Relaxed structures: CrTaO4

One point defect at a time was put into CrTaO4: O vacancy (next to 2 Cr and 1 Ta); Ta vacancy; Cr-on-Ta antisite. The perfect cell has 24 atoms. Its lattice was held, and the atoms relaxed.

A neutral O vacancy (next to 2 Cr and 1 Ta) in CrTaO4 (Cmmm), 24-atom cell, spin-polarized, relaxed in PBEsol (VASP):
{"group": "Imm2", "cell": {"a": 6.557, "b": 12.16, "c": 6.452}, "sites": [["Cr", "4d", 0, 0.133, 0.4975], ["Cr", "4d", 0, 0.3777, 0.506], ["O", "2a", 0, 0, 0.6694], ["O", "2b", 0, 0.5, 0.308], ["O", "2b", 0, 0.5, 0.6998], ["O", "4d", 0, 0.2526, 0.7003], ["O", "4d", 0, 0.2556, 0.3067], ["O", "8e", 0.196, 0.1202, 0.0085], ["O", "8e", 0.2013, 0.3749, 0.9988], ["Ta", "2a", 0, 0, 0.957], ["Ta", "2b", 0, 0.5, 0.003], ["Ta", "4d", 0, 0.2511, 0.0036]]}

A neutral Ta vacancy in CrTaO4 (Cmmm), 24-atom cell, spin-polarized, relaxed in PBEsol (VASP):
{"group": "C2/m", "cell": {"a": 13.766, "b": 6.557, "c": 6.452, "beta": 117.95}, "sites": [["Cr", "4i", 0.1157, 0.5, 0.6155], ["Cr", "4i", 0.1269, 0, 0.1274], ["O", "4i", 0, 0.5, 0.3249], ["O", "4i", 0.0001, 0, 0.1866], ["O", "4i", 0.2464, 0.5, 0.939], ["O", "4i", 0.2466, 0.5, 0.5535], ["O", "8j", 0.1237, 0.1973, 0.6238], ["O", "8j", 0.1386, 0.2737, 0.1384], ["Ta", "2c", 0, 0, 0.5], ["Ta", "4i", 0.2348, 0.5, 0.2344]]}

A neutral Cr-on-Ta antisite in CrTaO4 (Cmmm), 24-atom cell, spin-polarized, relaxed in PBEsol (VASP):
{"group": "Immm", "cell": {"a": 6.452, "b": 6.557, "c": 12.16}, "sites": [["Cr", "2a", 0, 0, 0], ["Cr", "4j", 0, 0.5, 0.1238], ["Cr", "4j", 0, 0.5, 0.3776], ["O", "4e", 0.1944, 0.5, 0.5], ["O", "4f", 0.1917, 0.5, 0], ["O", "8l", 0, 0.197, 0.3747], ["O", "8l", 0, 0.1997, 0.1239], ["O", "8m", 0.1914, 0.5, 0.25], ["Ta", "2c", 0, 0, 0.5], ["Ta", "4i", 0, 0, 0.2408]]}
